Relaxed structures: ScFeC2

Biaxial strain was applied to ScFeC2 in the (001) plane. Positive strain is tensile. The atoms and the rest of the lattice relaxed, so that the only stress is the imposed one.

ScFeC2 (Amm2), spin-polarized, relaxed in LDA (our DFT code) (doubtful: differences from other cells or methods may come from unequal k-meshes, smearings or other settings):
{"group": "Amm2", "cell": {"a": 3.154, "b": 4.416, "c": 5.709}, "sites": [["C", "4e", 0.5, 0.1572, 0.2908], ["Fe", "2b", 0.5, 0, 0.6059], ["Sc", "2a", 0, 0, 0.9961]]}

ScFeC2 (Amm2), spin-polarized, relaxed in r2SCAN (our DFT code) (doubtful):
{"group": "Amm2", "cell": {"a": 3.25, "b": 4.475, "c": 5.853}, "sites": [["C", "4e", 0.5, 0.1559, 0.2905], ["Fe", "2b", 0.5, 0, 0.6019], ["Sc", "2a", 0, 0, 0.0006]]}

ScFeC2 (Amm2), -0.8% biaxial strain in the (001) plane, spin-polarized, relaxed in PBEsol (VASP):
{"group": "Amm2", "cell": {"a": 3.165, "b": 4.424, "c": 5.814}, "sites": [["C", "4e", 0.5, 0.1577, 0.2913], ["Fe", "2b", 0.5, 0, 0.6048], ["Sc", "2a", 0, 0, 0.9962]]}

ScFeC2 (Amm2), -0.8% biaxial strain in the (001) plane, spin-polarized, relaxed in LDA (our DFT code) (doubtful: differences from other cells or methods may come from unequal k-meshes, smearings or other settings):
{"group": "Amm2", "cell": {"a": 3.129, "b": 4.381, "c": 5.749}, "sites": [["C", "4e", 0.5, 0.1581, 0.2914], ["Fe", "2b", 0.5, 0, 0.6047], ["Sc", "2a", 0, 0, 0.996]]}

ScFeC2 (Amm2), -0.8% biaxial strain in the (001) plane, spin-polarized, relaxed in r2SCAN (our DFT code) (doubtful):
{"group": "Amm2", "cell": {"a": 3.224, "b": 4.439, "c": 5.896}, "sites": [["C", "4e", 0.5, 0.1569, 0.2912], ["Fe", "2b", 0.5, 0, 0.6001], ["Sc", "2a", 0, 0, 0.0011]]}

ScFeC2 (Amm2), +0.8% biaxial strain in the (001) plane, spin-polarized, relaxed in PBEsol (VASP):
{"group": "Amm2", "cell": {"a": 3.216, "b": 4.496, "c": 5.739}, "sites": [["C", "4e", 0.5, 0.1558, 0.29], ["Fe", "2b", 0.5, 0, 0.6072], ["Sc", "2a", 0, 0, 0.9964]]}

ScFeC2 (Amm2), +0.8% biaxial strain in the (001) plane, spin-polarized, relaxed in LDA (our DFT code):
{"group": "Amm2", "cell": {"a": 3.179, "b": 4.451, "c": 5.671}, "sites": [["C", "4e", 0.5, 0.1564, 0.2902], ["Fe", "2b", 0.5, 0, 0.6071], ["Sc", "2a", 0, 0, 0.9961]]}

ScFeC2 (Amm2), +0.8% biaxial strain in the (001) plane, spin-polarized, relaxed in r2SCAN (our DFT code) (doubtful):
{"group": "Amm2", "cell": {"a": 3.276, "b": 4.51, "c": 5.815}, "sites": [["C", "4e", 0.5, 0.1548, 0.2898], ["Fe", "2b", 0.5, 0, 0.6034], ["Sc", "2a", 0, 0, 0.0006]]}

ScFeC2 (Amm2), +1.6% biaxial strain in the (001) plane, spin-polarized, relaxed in PBEsol (VASP):
{"group": "Amm2", "cell": {"a": 3.241, "b": 4.531, "c": 5.704}, "sites": [["C", "4e", 0.5, 0.1549, 0.2894], ["Fe", "2b", 0.5, 0, 0.6083], ["Sc", "2a", 0, 0, 0.9965]]}

ScFeC2 (Amm2), +1.6% biaxial strain in the (001) plane, spin-polarized, relaxed in LDA (our DFT code):
{"group": "Amm2", "cell": {"a": 3.205, "b": 4.487, "c": 5.635}, "sites": [["C", "4e", 0.5, 0.1555, 0.2896], ["Fe", "2b", 0.5, 0, 0.6083], ["Sc", "2a", 0, 0, 0.9962]]}

ScFeC2 (Amm2), +1.6% biaxial strain in the (001) plane, spin-polarized, relaxed in r2SCAN (our DFT code) (doubtful):
{"group": "Amm2", "cell": {"a": 3.302, "b": 4.546, "c": 5.778}, "sites": [["C", "4e", 0.5, 0.1538, 0.289], ["Fe", "2b", 0.5, 0, 0.6049], ["Sc", "2a", 0, 0, 0.0008]]}

ScFeC2 (Amm2), +1.6% biaxial strain in the (001) plane, other dimensions held, spin-polarized, relaxed in PBEsol (VASP):
{"group": "Amm2", "cell": {"a": 3.241, "b": 4.531, "c": 5.776}, "sites": [["C", "4e", 0.5, 0.1548, 0.2898], ["Fe", "2b", 0.5, 0, 0.6075], ["Sc", "2a", 0, 0, 0.9965]]}

ScFeC2 (Amm2), +1.6% biaxial strain in the (001) plane, other dimensions held, spin-polarized, relaxed in LDA (our DFT code):
{"group": "Amm2", "cell": {"a": 3.205, "b": 4.487, "c": 5.709}, "sites": [["C", "4e", 0.5, 0.1554, 0.29], ["Fe", "2b", 0.5, 0, 0.6075], ["Sc", "2a", 0, 0, 0.9962]]}

ScFeC2 (Amm2), +1.6% biaxial strain in the (001) plane, other dimensions held, spin-polarized, relaxed in r2SCAN (our DFT code) (doubtful):
{"group": "Amm2", "cell": {"a": 3.302, "b": 4.546, "c": 5.854}, "sites": [["C", "4e", 0.5, 0.154, 0.2893], ["Fe", "2b", 0.5, 0, 0.603], ["Sc", "2a", 0, 0, 0.002]]}
